Magnetic moments of MoFeAs8 (P-31c)

The starting structure is that of WNiP8 (P-31c), with Ni replaced by Fe, P replaced by As, and W replaced by Mo.

VASP relaxed the atoms and the lattice in PBE, with PBE PAW potentials (Fe_pv, As, Mo_pv), a 520 eV cutoff, Gaussian smearing of 0.1 eV and 5×5×3 k-points along the computed cell's own vectors. The spins are collinear and spin–orbit coupling is left out, so no moment has an orbital part. An atom's moment is the part within a sphere round it, so the atoms' moments needn't add up to the cell's.

Computing times, on virtual CPUs of a shared server
Method | k-points | Work | Runs | Total CPU time
PBE (VASP) | 5×5×3 | 1 cell of 20 atoms, relaxed | 3 | 53 min
A total includes any relaxation, mostly from another method's geometry, and further runs for band edges, spin states, other properties or references, whose cells and meshes can differ.

The PBE formation energy is against the pure elements, each relaxed by the same method, and has no fitted corrections. In a test on known compounds, such values lay typically 0.05 eV per atom from measured enthalpies, and over 0.18 in one case of ten. It doesn't show whether the crystal is stable against other compounds.

Net spin moment of the 20-atom cell: PBE gives 0.00 μB
Formation energy: PBE gives −0.101 eV/atom
Volume: PBE gives 18.06 Å³ per atom

In PBE the state given has no atom with a moment of 0.1 μB or more, and no gap or one of under 0.1 eV. Its spins started with sizes of 3 μB on Fe. The crystal was first relaxed from a start with parallel spins, and one other pattern of signs was then tried at that geometry. That ended with much the same moments as the first. An order that wasn't tried may lie lower. The relaxation kept the symmetry of the atoms and their starting spins. Any distortions of under 0.02 Å were then averaged out.

The crystal is trigonal (P-31c). Its 20-atom cell in POSCAR format:
MoFeAs8
1.0
6.6387 0 0
-3.3194 5.7493 0
0 0 9.4647
Fe As Mo
2 16 2
Direct
0 0 0.5
0 0 0
0.6667 0.3333 0.5274
0.3333 0.6667 0.4726
0.6667 0.3333 0.9726
0.3333 0.6667 0.0274
0.7245 0.0263 0.6458
0.2755 0.9737 0.3542
0.9737 0.6982 0.6458
0.7245 0.6982 0.8542
0.0263 0.3018 0.3542
0.2755 0.3018 0.1458
0.3018 0.2755 0.6458
0.9737 0.2755 0.8542
0.6982 0.7245 0.3542
0.0263 0.7245 0.1458
0.3018 0.0263 0.8542
0.6982 0.9737 0.1458
0.3333 0.6667 0.75
0.6667 0.3333 0.25

Spin moments in μB, in the same order of atoms:
PBE: 0.00 0.00 0.00 0.00 0.00 0.00 0.00 0.00 0.00 0.00 0.00 0.00 0.00 0.00 0.00 0.00 0.00 0.00 0.00 0.00